Relaxed structures: Nb5Sn

In Nb5Sn, a fraction x of the Sn atoms was replaced by Pb. Every composition used one cell of 12 atoms with 2 of these sites, and the atoms and the lattice relaxed.

Nb5Sn (P2/m), relaxed in r2SCAN:
{"group": "P2/m", "cell": {"a": 4.621, "b": 3.481, "c": 7.28, "beta": 108.49}, "sites": [["Nb", "1a", 0, 0, 0], ["Nb", "2m", 0.3248, 0, 0.6497], ["Nb", "2n", 0.1615, 0.5, 0.3227], ["Sn", "1e", 0.5, 0.5, 0]]}

Nb5Sn (started in P2/m), relaxed in PBEsol (doubtful: it relaxed to a cell whose proportions differ from the given one's by over 8%):
{"group": "Cmmm", "cell": {"a": 4.583, "b": 13.711, "c": 3.44}, "sites": [["Nb", "2a", 0, 0, 0], ["Nb", "4i", 0, 0.3246, 0], ["Nb", "4j", 0, 0.1618, 0.5], ["Sn", "2c", 0, 0.5, 0.5]]}

Nb5Sn (P2/m), relaxed in r2SCAN+rVV10+SOC:
{"group": "P2/m", "cell": {"a": 4.605, "b": 3.472, "c": 7.261, "beta": 108.47}, "sites": [["Nb", "1a", 0, 0, 0], ["Nb", "2m", 0.325, 0, 0.6502], ["Nb", "2n", 0.1615, 0.5, 0.3227], ["Sn", "1e", 0.5, 0.5, 0]]}

Nb5Sn (P2/m), relaxed in HSE06:
{"group": "P2/m", "cell": {"a": 4.613, "b": 3.466, "c": 7.249, "beta": 108.55}, "sites": [["Nb", "1a", 0, 0, 0], ["Nb", "2m", 0.3246, 0, 0.6491], ["Nb", "2n", 0.1613, 0.5, 0.3223], ["Sn", "1e", 0.5, 0.5, 0]]}

Nb10SnPb (C2/m), relaxed in r2SCAN+rVV10+SOC:
{"group": "C2/m", "cell": {"a": 9.258, "b": 6.961, "c": 7.27, "beta": 108.56}, "sites": [["Nb", "4e", 0.25, 0.25, 0], ["Nb", "4i", 0.1684, 0.5, 0.6767], ["Nb", "4i", 0.1697, 0, 0.6763], ["Nb", "8j", 0.0879, 0.2523, 0.3516], ["Pb", "2a", 0, 0, 0], ["Sn", "2b", 0, 0.5, 0]]}

Nb10SnPb (C2/m), relaxed in HSE06:
{"group": "C2/m", "cell": {"a": 9.279, "b": 6.951, "c": 7.256, "beta": 108.65}, "sites": [["Nb", "4e", 0.25, 0.25, 0], ["Nb", "4i", 0.1686, 0.5, 0.677], ["Nb", "4i", 0.1698, 0, 0.6768], ["Nb", "8j", 0.0883, 0.2528, 0.3531], ["Pb", "2a", 0, 0, 0], ["Sn", "2b", 0, 0.5, 0]]}

Nb5Pb (P2/m), relaxed in r2SCAN:
{"group": "P2/m", "cell": {"a": 4.678, "b": 3.497, "c": 7.305, "beta": 108.65}, "sites": [["Nb", "1a", 0, 0, 0], ["Nb", "2m", 0.3227, 0, 0.6454], ["Nb", "2n", 0.1623, 0.5, 0.3244], ["Pb", "1e", 0.5, 0.5, 0]]}

Nb5Pb (P2/m), relaxed in PBEsol (doubtful: it relaxed to a cell whose proportions differ from the given one's by over 8%):
{"group": "P2/m", "cell": {"a": 4.638, "b": 3.453, "c": 7.26, "beta": 108.59}, "sites": [["Nb", "1a", 0, 0, 0], ["Nb", "2m", 0.3223, 0, 0.6449], ["Nb", "2n", 0.1627, 0.5, 0.3252], ["Pb", "1e", 0.5, 0.5, 0]]}

Nb5Pb (P2/m), relaxed in r2SCAN+rVV10+SOC:
{"group": "P2/m", "cell": {"a": 4.651, "b": 3.488, "c": 7.282, "beta": 108.61}, "sites": [["Nb", "1a", 0, 0, 0], ["Nb", "2m", 0.3234, 0, 0.6466], ["Nb", "2n", 0.1622, 0.5, 0.3243], ["Pb", "1e", 0.5, 0.5, 0]]}
